Crystal record: Ti6Ni7Al16 (Fm-3m)

The starting structure is Materials Project mp-865235.

Method
VASP relaxed the atoms and the lattice in PBE, with PBE PAW potentials (Al, Ti_pv, Ni_pv), a 520 eV cutoff, Gaussian smearing of 0.1 eV and 4×4×4 k-points along the computed cell's own vectors. The spins are collinear and spin–orbit coupling is left out, so no moment has an orbital part. An atom's moment is the part within a sphere round it, so the atoms' moments needn't add up to the cell's.

Computing times, on virtual CPUs of a shared Intel Xeon server
Method | k-points | Work | Runs | Total CPU time
PBE (VASP) | 4×4×4 | 1 cell of 29 atoms, relaxed | 4 | 3.1 h
A total includes any relaxation, mostly from another method's geometry, and further runs for band edges, spin states, other properties or references, whose cells and meshes can differ.

The PBE formation energy is against the pure elements, each relaxed by the same method, and has no fitted corrections. In a test on known compounds, such values lay typically 0.05 eV per atom from measured enthalpies, and over 0.18 in one case of ten. It doesn't show whether the crystal is stable against other compounds.

Results
Property | Method and value
Net spin moment of the 29-atom cell | PBE gives 0.00 μB
Formation energy | PBE gives −0.562 eV/atom
Volume | PBE gives 14.19 Å³ per atom

In PBE the state given has no atom with a moment of 0.1 μB or more, and no gap or one of under 0.1 eV. Its spins started with sizes of 1.5 μB on Ni. The crystal was first relaxed from a start with parallel spins, and two other patterns of signs were then tried at that geometry. Both ended with much the same moments as the first. An order that wasn't tried may lie lower. The relaxation kept the symmetry of the atoms and their starting spins. Any distortions of under 0.02 Å were then averaged out.

Structure
The crystal is cubic (Fm-3m). Its 29-atom cell in fractional coordinates:
a, b, c = 8.35, 8.35, 8.35 Å; α, β, γ = 60°, 60°, 60°
Al 0.3377 0.3377 0.3377
Al 0.3377 0.3377 0.9869
Al 0.9869 0.3377 0.3377
Al 0.3377 0.9869 0.3377
Al 0.6623 0.6623 0.6623
Al 0.6623 0.6623 0.0131
Al 0.6623 0.0131 0.6623
Al 0.0131 0.6623 0.6623
Al 0.119 0.119 0.119
Al 0.119 0.119 0.6429
Al 0.6429 0.119 0.119
Al 0.119 0.6429 0.119
Al 0.881 0.881 0.881
Al 0.881 0.881 0.3571
Al 0.881 0.3571 0.881
Al 0.3571 0.881 0.881
Ti 0.6812 0.3188 0.3188
Ti 0.3188 0.6812 0.6812
Ti 0.3188 0.6812 0.3188
Ti 0.3188 0.3188 0.6812
Ti 0.6812 0.3188 0.6812
Ti 0.6812 0.6812 0.3188
Ni 0.5 0 0
Ni 0 0.5 0.5
Ni 0 0.5 0
Ni 0 0 0.5
Ni 0.5 0 0.5
Ni 0.5 0.5 0
Ni 0 0 0

Spin moments in μB, in the same order of atoms:
PBE: 0.00 0.00 0.00 0.00 0.00 0.00 0.00 0.00 0.00 0.00 0.00 0.00 0.00 0.00 0.00 0.00 0.00 0.00 0.00 0.00 0.00 0.00 0.00 0.00 0.00 0.00 0.00 0.00 0.00